Computed properties of CaIn2Se4 (I-4)

CaIn2Se4 was built from ZnIn2Se4 (I-4) by replacing Zn by Ca.

PBEsol: plane-wave DFT (GPAW), gave the structure
HSE06@PBE: hybrid DFT (GPAW), at the PBEsol geometry
PET-MAD-S 1.6+D3(BJ): machine-learned potential, relaxed for itself
r2SCAN: meta-GGA DFT (GPAW), at the PBEsol geometry

Computing times, on virtual CPUs of a shared server
Method | k-points | One run
PBEsol (GPAW) | 6×6×6 | 3.6 min on 2 CPUs
r2SCAN (GPAW) | 6×6×6 | 13 min on 2 CPUs
HSE06@PBE (GPAW) | 3×3×3 | 88 s on 2 CPUs
PET-MAD-S 1.6+D3(BJ) | n/a | under 1 s on 1 CPU
One run is the wall time to compute the 7-atom cell from scratch, at fixed geometry with those k-points, plus any analysis of its bands, orbitals and charges, which differs between methods.

The cell's proportions changed by 64% as it relaxed. The HSE06@PBE k-mesh misses a band edge, which was reached by a step of 0.30 eV along the PBEsol bands.

data_CaIn2Se4
_symmetry_space_group_name_H-M 'I-4'
_symmetry_Int_Tables_number 82
_cell_length_a 6.807
_cell_length_b 6.807
_cell_length_c 8.418
_cell_angle_alpha 90
_cell_angle_beta 90
_cell_angle_gamma 90
loop_
_atom_site_label
_atom_site_fract_x
_atom_site_fract_y
_atom_site_fract_z
Ca1 0 0 0
Se1 0.2819 0.2663 0.1646
In1 0 0 0.5
In2 0 0.5 0.25

Ca has 4 Se at 2.98 Å; In has 4 Se at 2.58 to 2.59 Å.

At 0 K, PET-MAD-S 1.6+D3(BJ) finds almost no stiffness against one strain.

Property | Method and value
Band gap (eV) | PBEsol gives 1.45, HSE06@PBE gives 2.25, r2SCAN gives 1.96
Formation energy (eV/atom) | PBEsol gives −0.867, PET-MAD-S 1.6+D3(BJ) gives −1.093
Volume per atom (Å³) | PBEsol gives 27.86, PET-MAD-S 1.6+D3(BJ) gives 28.59
Harmonic-mean electron mass (m_e) | PBEsol gives 0.191
Harmonic-mean hole mass (m_e) | PBEsol gives 1.01

In PBEsol the gap is indirect; the valence edge is mainly Se p; the conduction edge is mainly Se p, In s and Se s. Local-orbital PBE in the program SIESTA disagrees on the harmonic-mean hole mass, giving 1.35 m_e.